Relaxed structures: P4S5

Hydrostatic pressure was applied to P4S5. The atoms and the lattice relaxed at each pressure.

P4S5 (P21/m), at 1 GPa, relaxed in r2SCAN+D3(BJ) (VASP):
{"group": "P2_1/m", "cell": {"a": 6.252, "b": 10.595, "c": 6.486, "beta": 115.81}, "sites": [["P", "2e", 0.1252, 0.25, 0.2322], ["P", "2e", 0.2787, 0.75, 0.3247], ["P", "4f", 0.4141, 0.6419, 0.8514], ["S", "2e", 0.3542, 0.25, 0.5893], ["S", "4f", 0.2136, 0.6006, 0.5035], ["S", "4f", 0.232, 0.1007, 0.0826]]}

P4S5 (P21/m), at 1 GPa, relaxed in rev-vdW-DF2 (VASP):
{"group": "P2_1/m", "cell": {"a": 6.216, "b": 10.587, "c": 6.446, "beta": 115.5}, "sites": [["P", "2e", 0.1177, 0.25, 0.2319], ["P", "2e", 0.277, 0.75, 0.3187], ["P", "4f", 0.4124, 0.6405, 0.8547], ["S", "2e", 0.3505, 0.25, 0.595], ["S", "4f", 0.2113, 0.5987, 0.5018], ["S", "4f", 0.2281, 0.099, 0.08]]}

P4S5 (P21/m), at 2 GPa, relaxed in r2SCAN+D3(BJ) (VASP):
{"group": "P2_1/m", "cell": {"a": 6.172, "b": 10.421, "c": 6.408, "beta": 115.73}, "sites": [["P", "2e", 0.1217, 0.25, 0.2325], ["P", "2e", 0.2774, 0.75, 0.3192], ["P", "4f", 0.4113, 0.6406, 0.8508], ["S", "2e", 0.3519, 0.25, 0.5938], ["S", "4f", 0.2108, 0.5983, 0.4995], ["S", "4f", 0.2306, 0.0986, 0.0815]]}

P4S5 (P21/m), at 2 GPa, relaxed in rev-vdW-DF2 (VASP):
{"group": "P2_1/m", "cell": {"a": 6.142, "b": 10.41, "c": 6.37, "beta": 115.41}, "sites": [["P", "2e", 0.1137, 0.25, 0.2319], ["P", "2e", 0.2765, 0.75, 0.3137], ["P", "4f", 0.4101, 0.6392, 0.8545], ["S", "2e", 0.3476, 0.25, 0.5992], ["S", "4f", 0.2096, 0.5963, 0.4983], ["S", "4f", 0.2264, 0.0968, 0.0785]]}

P4S5 (P21/m), at 3 GPa, relaxed in r2SCAN+D3(BJ) (VASP):
{"group": "P2_1/m", "cell": {"a": 6.109, "b": 10.282, "c": 6.349, "beta": 115.7}, "sites": [["P", "2e", 0.1187, 0.25, 0.2325], ["P", "2e", 0.2765, 0.75, 0.315], ["P", "4f", 0.409, 0.6395, 0.8503], ["S", "2e", 0.3499, 0.25, 0.5972], ["S", "4f", 0.2088, 0.5965, 0.4964], ["S", "4f", 0.2295, 0.0969, 0.0806]]}

P4S5 (P21/m), at 3 GPa, relaxed in rev-vdW-DF2 (VASP):
{"group": "P2_1/m", "cell": {"a": 6.082, "b": 10.272, "c": 6.311, "beta": 115.36}, "sites": [["P", "2e", 0.1107, 0.25, 0.2319], ["P", "2e", 0.276, 0.75, 0.3096], ["P", "4f", 0.4079, 0.6382, 0.8542], ["S", "2e", 0.3454, 0.25, 0.6026], ["S", "4f", 0.208, 0.5945, 0.4953], ["S", "4f", 0.2253, 0.0951, 0.0774]]}
